Computed properties of Sn3Ge3Cl16 (P1)

Sn3Ge3Cl16 was derived from Sn3F8 (P21/c) by replacing F by Cl, then replacing 50% of the Sn by Ge in an ordered pattern.

Method
The geometry is from r2SCAN+rVV10 (our DFT code, 500 eV cutoff). Single-point runs followed with the hybrid HSE06 (our DFT code).

Computing times, on virtual CPUs of a shared AMD EPYC server
Method | k-points | One run
r2SCAN+rVV10 (our DFT code) | 4×3×2 | 88 s on 2 CPUs
r2SCAN+rVV10 (VASP) | 4×3×2 | not given
r2SCAN (our DFT code) | 4×3×2 | 46 s on 2 CPUs
DD-RSH-CAM+SOC (our DFT code) | 2×2×1 | 2.6 min on 6 CPUs
HSE06 (our DFT code) | 3×3×2 | 92 s on 4 CPUs
One run is the wall time to compute the 22-atom cell from scratch, at fixed geometry with those k-points, plus any analysis of its bands, orbitals and charges, which differs between methods. One run of DD-RSH-CAM+SOC (our DFT code) leaves out the run for its permittivity. Semilocal runs correct the energies, forces and stresses of HSE06 (our DFT code) for a coarse k-mesh, and a single run's time leaves them out.

The HSE06 k-mesh is coarse, which can put its gap about 0.05 eV off.

Structure
Triclinic, P1 (No. 1), with a = 6.329 Å, b = 6.951 Å, c = 13.175 Å, α = 80.7°, β = 89.5°, γ = 89.8°
Cl (0.561, 0.120, 0.2569), (0.438, 0.895, 0.7343), (0.077, 0.409, 0.2370), (0.932, 0.595, 0.7672), (0.698, 0.825, 0.0121), (0.308, 0.183, 0.9683), (0.198, 0.663, 0.4959), (0.794, 0.311, 0.5191), (0.177, 0.727, 0.9762), (0.822, 0.276, 0.0173), (0.676, 0.754, 0.5172), (0.317, 0.225, 0.4824), (0.432, 0.392, 0.6986), (0.560, 0.601, 0.2925), (0.927, 0.090, 0.8119), (0.067, 0.920, 0.1730)
Ge (0.492, 0.474, 0.5334), (0.009, 0.016, 0.9852), (0.446, 0.439, 0.1702)
Sn (0.565, 0.604, 0.8700), (0.060, 0.905, 0.6530), (0.944, 0.077, 0.3282)

Properties
Property | r2SCAN+rVV10 | HSE06
Band gap (eV) | 1.90 | 2.50
Formation energy (eV/atom) | −1.033 | n/a
Volume per atom (Å³) | 26.00 | n/a

In r2SCAN+rVV10 the gap is direct; the valence edge is mainly Cl p and Sn s; the conduction edge is mainly Cl p and Ge s. The hybrid DD-RSH-CAM+SOC in our DFT code disagrees on the band gap, giving 3.35 eV.

Stability
At 0 K, rVV10 in our DFT code finds no imaginary vibration at the zone centre. Its r2SCAN+rVV10 energy of mixing from Sn3Cl8 and Ge3Cl8 in the P21/c structure is +14 meV/atom.